Relaxed structures: SiC

Biaxial strain was applied to SiC in the (001) plane. Positive strain is tensile. The atoms and the rest of the lattice relaxed, so that the only stress is the imposed one.

SiC (F-43m), -1% biaxial strain in the (001) plane, relaxed in PBE:
{"group": "I-4m2", "cell": {"a": 3.066, "c": 4.409}, "sites": [["C", "2a", 0, 0, 0], ["Si", "2d", 0, 0.5, 0.75]]}

SiC (F-43m), -2% biaxial strain in the (001) plane, relaxed in PBE:
{"group": "I-4m2", "cell": {"a": 3.035, "c": 4.437}, "sites": [["C", "2a", 0, 0, 0], ["Si", "2d", 0, 0.5, 0.75]]}

SiC (F-43m), -3% biaxial strain in the (001) plane, relaxed in PBE:
{"group": "I-4m2", "cell": {"a": 3.004, "c": 4.464}, "sites": [["C", "2a", 0, 0, 0], ["Si", "2d", 0, 0.5, 0.75]]}

SiC (F-43m), -3% biaxial strain in the (001) plane, other dimensions held, relaxed in PBE:
{"group": "I-4m2", "cell": {"a": 3.004, "c": 4.38}, "sites": [["C", "2a", 0, 0, 0], ["Si", "2d", 0, 0.5, 0.75]]}
